Relaxed structures: MgZn3Te4

In MgZn3Te4, every Mg atom was replaced by Be, Ca or Cd. Each began in the structure of MgZn3Te4, and the atoms and the lattice relaxed within its symmetry.

MgZn3Te4 (Pm), relaxed in r2SCAN+D3(BJ)-ATM:
{"group": "Pm", "cell": {"a": 7.171, "b": 4.344, "c": 7.56, "beta": 90.03}, "sites": [["Mg", "1a", 0.0025, 0, 0.0003], ["Te", "1a", 0.389, 0, 0.0018], ["Te", "1a", 0.8711, 0, 0.3431], ["Te", "1b", 0.3719, 0.5, 0.4996], ["Te", "1b", 0.8681, 0.5, 0.8212], ["Zn", "1a", 0.5016, 0, 0.3376], ["Zn", "1b", 0.0016, 0.5, 0.4988], ["Zn", "1b", 0.5008, 0.5, 0.8295]]}

BeZn3Te4 (Pm), relaxed in r2SCAN:
{"group": "Pm", "cell": {"a": 6.974, "b": 4.229, "c": 7.335, "beta": 90.04}, "sites": [["Be", "1a", 0.0002, 0, 0.9997], ["Te", "1a", 0.3548, 0, 0.0016], ["Te", "1a", 0.8805, 0, 0.6829], ["Te", "1b", 0.3797, 0.5, 0.4986], ["Te", "1b", 0.8839, 0.5, 0.1521], ["Zn", "1a", 0.5025, 0, 0.6729], ["Zn", "1b", 0.0014, 0.5, 0.499], ["Zn", "1b", 0.5038, 0.5, 0.1613]]}

BeZn3Te4 (Pm), relaxed in PBEsol:
{"group": "Pm", "cell": {"a": 6.915, "b": 4.194, "c": 7.272, "beta": 90.03}, "sites": [["Be", "1a", 0.9998, 0, 0.0002], ["Te", "1a", 0.354, 0, 0.0019], ["Te", "1a", 0.8808, 0, 0.6835], ["Te", "1b", 0.3797, 0.5, 0.4984], ["Te", "1b", 0.8846, 0.5, 0.1513], ["Zn", "1a", 0.5025, 0, 0.6732], ["Zn", "1b", 0.001, 0.5, 0.4988], ["Zn", "1b", 0.5043, 0.5, 0.1609]]}

CaZn3Te4 (Pm), relaxed in PBEsol:
{"group": "Pm", "cell": {"a": 7.289, "b": 4.367, "c": 7.861, "beta": 90.38}, "sites": [["Ca", "1a", 0.0048, 0, 0.0024], ["Te", "1a", 0.4183, 0, 0.0084], ["Te", "1a", 0.8624, 0, 0.3562], ["Te", "1b", 0.3659, 0.5, 0.5029], ["Te", "1b", 0.8559, 0.5, 0.7943], ["Zn", "1a", 0.4995, 0, 0.3474], ["Zn", "1b", 0.0004, 0.5, 0.4943], ["Zn", "1b", 0.4995, 0.5, 0.8259]]}

CaZn3Te4 (Pm), relaxed in r2SCAN+D3(BJ)-ATM:
{"group": "Pm", "cell": {"a": 7.319, "b": 4.388, "c": 7.889, "beta": 90.33}, "sites": [["Ca", "1a", 0.0045, 0, 0.0026], ["Te", "1a", 0.4171, 0, 0.0078], ["Te", "1a", 0.8626, 0, 0.3563], ["Te", "1b", 0.3659, 0.5, 0.5025], ["Te", "1b", 0.8564, 0.5, 0.7951], ["Zn", "1a", 0.5, 0, 0.347], ["Zn", "1b", 0.0001, 0.5, 0.4949], ["Zn", "1b", 0.5001, 0.5, 0.8256]]}

CdZn3Te4 (Pm), held on the lattice of MgZn3Te4, relaxed in r2SCAN:
{"group": "Pm", "cell": {"a": 7.203, "b": 4.367, "c": 7.598, "beta": 90.03}, "sites": [["Cd", "1a", 0.0052, 0, 0.0024], ["Te", "1a", 0.3946, 0, 0.0015], ["Te", "1a", 0.8692, 0, 0.3472], ["Te", "1b", 0.3705, 0.5, 0.4988], ["Te", "1b", 0.8653, 0.5, 0.8174], ["Zn", "1a", 0.5006, 0, 0.338], ["Zn", "1b", 0.0016, 0.5, 0.4984], ["Zn", "1b", 0.4996, 0.5, 0.828]]}

CdZn3Te4 (Pm), held on the lattice of MgZn3Te4, relaxed in PBEsol:
{"group": "Pm", "cell": {"a": 7.152, "b": 4.333, "c": 7.547, "beta": 90.04}, "sites": [["Cd", "1a", 0.005, 0, 0.0025], ["Te", "1a", 0.3942, 0, 0.0018], ["Te", "1a", 0.8694, 0, 0.3469], ["Te", "1b", 0.3709, 0.5, 0.4988], ["Te", "1b", 0.8653, 0.5, 0.8175], ["Zn", "1a", 0.5007, 0, 0.3379], ["Zn", "1b", 0.002, 0.5, 0.4982], ["Zn", "1b", 0.4991, 0.5, 0.8281]]}
